Relaxed structures: Sr2Al3Ge

In Sr2Al3Ge, every Sr atom was replaced by Ca, Ba or La. Each began in the structure of Sr2Al3Ge, and the atoms and the lattice relaxed within its symmetry.

Sr2Al3Ge (P-6m2), relaxed in r2SCAN:
{"group": "P-6m2", "cell": {"a": 4.392, "c": 9.67}, "sites": [["Al", "1c", "1/3", "2/3", 0], ["Al", "1d", "1/3", "2/3", 0.5], ["Al", "1e", "2/3", "1/3", 0], ["Ge", "1f", "2/3", "1/3", 0.5], ["Sr", "2g", 0, 0, 0.2458]]}

Sr2Al3Ge (P-6m2), relaxed in PBEsol:
{"group": "P-6m2", "cell": {"a": 4.378, "c": 9.43}, "sites": [["Al", "1c", "1/3", "2/3", 0], ["Al", "1d", "1/3", "2/3", 0.5], ["Al", "1e", "2/3", "1/3", 0], ["Ge", "1f", "2/3", "1/3", 0.5], ["Sr", "2g", 0, 0, 0.2467]]}

Ca2Al3Ge (P-6m2), relaxed in PBEsol:
{"group": "P-6m2", "cell": {"a": 4.319, "c": 8.682}, "sites": [["Al", "1c", "1/3", "2/3", 0], ["Al", "1d", "1/3", "2/3", 0.5], ["Al", "1e", "2/3", "1/3", 0], ["Ca", "2g", 0, 0, 0.245], ["Ge", "1f", "2/3", "1/3", 0.5]]}

Ba2Al3Ge (P-6m2), relaxed in PBEsol:
{"group": "P-6m2", "cell": {"a": 4.444, "c": 10.158}, "sites": [["Al", "1c", "1/3", "2/3", 0], ["Al", "1d", "1/3", "2/3", 0.5], ["Al", "1e", "2/3", "1/3", 0], ["Ba", "2g", 0, 0, 0.249], ["Ge", "1f", "2/3", "1/3", 0.5]]}

La2Al3Ge (P-6m2), relaxed in r2SCAN:
{"group": "P-6m2", "cell": {"a": 4.369, "c": 8.952}, "sites": [["Al", "1c", "1/3", "2/3", 0], ["Al", "1d", "1/3", "2/3", 0.5], ["Al", "1e", "2/3", "1/3", 0], ["Ge", "1f", "2/3", "1/3", 0.5], ["La", "2g", 0, 0, 0.2505]]}

La2Al3Ge (P-6m2), relaxed in PBEsol:
{"group": "P-6m2", "cell": {"a": 4.359, "c": 8.674}, "sites": [["Al", "1c", "1/3", "2/3", 0], ["Al", "1d", "1/3", "2/3", 0.5], ["Al", "1e", "2/3", "1/3", 0], ["Ge", "1f", "2/3", "1/3", 0.5], ["La", "2g", 0, 0, 0.2516]]}

La2Al3Ge (P-6m2), held on the lattice of Sr2Al3Ge, relaxed in r2SCAN:
{"group": "P-6m2", "cell": {"a": 4.392, "c": 9.67}, "sites": [["Al", "1c", "1/3", "2/3", 0], ["Al", "1d", "1/3", "2/3", 0.5], ["Al", "1e", "2/3", "1/3", 0], ["Ge", "1f", "2/3", "1/3", 0.5], ["La", "2g", 0, 0, 0.2485]]}

La2Al3Ge (P-6m2), held on the lattice of Sr2Al3Ge, relaxed in PBEsol:
{"group": "P-6m2", "cell": {"a": 4.378, "c": 9.43}, "sites": [["Al", "1c", "1/3", "2/3", 0], ["Al", "1d", "1/3", "2/3", 0.5], ["Al", "1e", "2/3", "1/3", 0], ["Ge", "1f", "2/3", "1/3", 0.5], ["La", "2g", 0, 0, 0.2505]]}
